Relaxed structures: CdSnAs2

Films of CdSnAs2 with (110) faces were cut to different thicknesses. Each has the bulk's composition, and bare surfaces. The in-plane lattice was held at the bulk's, and all atoms relaxed.

The (110) surface of CdSnAs2 (I-42d), 8.7 Å film, relaxed in r2SCAN (VASP):
16
Lattice="7.4199 -0.0067 0 -2.3268 7.0456 0 0 0 19.5103" pbc="T T F"
As 5.079 4.457 6.075
As 2.476 0.781 6.367
Cd 2.854 3.381 6.953
Sn -2.169 6.798 7.026
Cd 6.095 3.7 8.445
Sn 3.608 0.046 8.616
As 6.073 1.008 8.724
As 1.229 4.458 8.72
As 2.393 0.936 10.79
As 4.909 4.531 10.787
Sn 2.445 3.569 10.894
Cd 7.259 0.177 11.066
Sn -1.005 3.275 12.484
Cd 1.69 6.904 12.557
As 1.313 4.304 13.144
As 6.243 0.934 13.436

The (110) surface of CdSnAs2 (I-42d), 8.7 Å film, relaxed in PBEsol (GPAW):
16
Lattice="7.3867 -0.0248 0 -2.3336 7.0084 0 0 0 19.5103" pbc="T T F"
As 5.048 4.411 6.099
As 2.469 0.779 6.386
Cd 2.854 3.342 6.995
Sn -2.172 6.765 7.082
Cd 6.047 3.672 8.451
Sn 3.586 0.031 8.635
As 1.2 4.406 8.702
As 6.042 1.012 8.765
As 4.875 4.516 10.745
As 2.366 0.902 10.808
Sn 2.419 3.535 10.875
Cd 7.214 0.168 11.06
Sn -1.006 3.26 12.428
Cd 1.687 6.846 12.515
As 1.302 4.283 13.124
As 6.214 0.907 13.411
